Relaxed structures: GeBiScTe4

One point defect at a time was put into a sheet of GeBiScTe4: Te vacancy (next to 3 Ge and 3 Sc); Sc vacancy. The perfect cell has 28 atoms. Its lattice was held, and the atoms relaxed.

A sheet of GeBiScTe4, relaxed in PBEsol (GPAW):
28
Lattice="8.3964 0 0 -4.1982 7.2715 0 0 0 23.959" pbc="T T F"
Te 0 0 6.571
Te 4.198 0 6.571
Te -2.099 3.636 6.571
Te 2.099 3.636 6.571
Bi 2.099 1.212 8.349
Bi 6.297 1.212 8.349
Bi 0 4.848 8.349
Bi 4.198 4.848 8.349
Te 0 2.424 10.483
Te 4.198 2.424 10.483
Te -2.099 6.06 10.483
Te 2.099 6.06 10.483
Ge 0 0 12.104
Ge 4.198 0 12.104
Ge -2.099 3.636 12.104
Ge 2.099 3.636 12.104
Te 2.099 1.212 13.845
Te 6.297 1.212 13.845
Te 0 4.848 13.845
Te 4.198 4.848 13.845
Sc 0 2.424 15.702
Sc 4.198 2.424 15.702
Sc -2.099 6.06 15.702
Sc 2.099 6.06 15.702
Te 0 0 17.157
Te 4.198 0 17.157
Te -2.099 3.636 17.157
Te 2.099 3.636 17.157

A neutral Te vacancy (next to 3 Ge and 3 Sc) in a sheet of GeBiScTe4, 28-atom cell, relaxed in PBEsol (GPAW):
27
Lattice="8.3964 0 0 -4.1982 7.2715 0 0 0 23.959" pbc="T T F"
Te 0.018 0.01 6.616
Te 4.272 0.052 6.579
Te 6.252 3.609 6.613
Te 2.181 3.674 6.579
Bi 2.165 1.25 8.306
Bi -0.022 4.835 8.252
Bi 6.363 1.151 8.464
Bi 4.178 4.935 8.464
Te 4.236 2.446 10.515
Te 0.086 2.456 10.496
Te 2.037 6.023 10.532
Te -2.028 6.119 10.496
Ge 4.118 7.225 11.871
Ge -1.99 3.699 12.029
Ge 3.88 0.453 12.395
Ge 2.332 3.134 12.395
Te 6.294 1.235 13.807
Te 4.216 4.833 13.807
Te -0.053 4.817 13.853
Sc 4.258 2.459 15.589
Sc 2.075 6.046 15.577
Sc -0.198 2.541 15.712
Sc -2.097 5.83 15.712
Te 0.039 0.022 16.937
Te 4.128 0.016 16.983
Te 2.078 3.567 16.983
Te 6.186 3.571 17.333

A neutral Sc vacancy in a sheet of GeBiScTe4, 28-atom cell, spin-polarized, relaxed in PBEsol (GPAW) (doubtful: the cell, or its vacuum, may be too small for this result):
27
Lattice="8.3964 0 0 -4.1982 7.2715 0 0 0 23.959" pbc="T T F"
Te 4.222 0.027 6.547
Te 2.147 3.677 6.583
Te 6.259 3.686 6.585
Te 4.212 7.233 6.585
Bi 2.103 1.226 8.303
Bi 6.327 1.242 8.3
Bi 0.003 4.863 8.303
Bi 4.201 4.862 8.515
Te 4.217 2.391 10.505
Te 0.032 2.455 10.469
Te -2.064 6.093 10.486
Te 2.069 6.112 10.505
Ge 8.385 0.002 12.033
Ge 6.283 3.645 12.033
Ge 2.168 3.689 12.02
Ge 4.183 0.004 12.512
Te 4.251 4.891 13.825
Te 6.322 1.239 13.934
Te 2.07 1.257 13.914
Te 0.014 4.82 13.914
Sc 4.154 2.436 15.61
Sc 2.076 6.035 15.61
Sc -1.961 6.153 15.574
Te 1.822 3.489 16.781
Te 4.283 0.062 17.17
Te 5.679 4.117 17.466
Te 4.295 6.515 17.466
